Relaxed structures: TiRu

Hydrostatic pressure was applied to TiRu. The atoms and the lattice relaxed at each pressure.

TiRu (Pm-3m), at 1.5 GPa, relaxed in PBEsol (VASP):
{"group": "Pm-3m", "cell": {"a": 3.038}, "sites": [["Ru", "1b", 0.5, 0.5, 0.5], ["Ti", "1a", 0, 0, 0]]}

TiRu (Pm-3m), at 1.5 GPa, relaxed in r2SCAN (GPAW):
{"group": "Pm-3m", "cell": {"a": 3.064}, "sites": [["Ru", "1b", 0.5, 0.5, 0.5], ["Ti", "1a", 0, 0, 0]]}

TiRu (Pm-3m), at 4.5 GPa, relaxed in PBEsol (VASP):
{"group": "Pm-3m", "cell": {"a": 3.026}, "sites": [["Ru", "1b", 0.5, 0.5, 0.5], ["Ti", "1a", 0, 0, 0]]}

TiRu (Pm-3m), at 6 GPa, relaxed in LDA (Quantum ESPRESSO):
{"group": "Pm-3m", "cell": {"a": 2.999}, "sites": [["Ru", "1b", 0.5, 0.5, 0.5], ["Ti", "1a", 0, 0, 0]]}
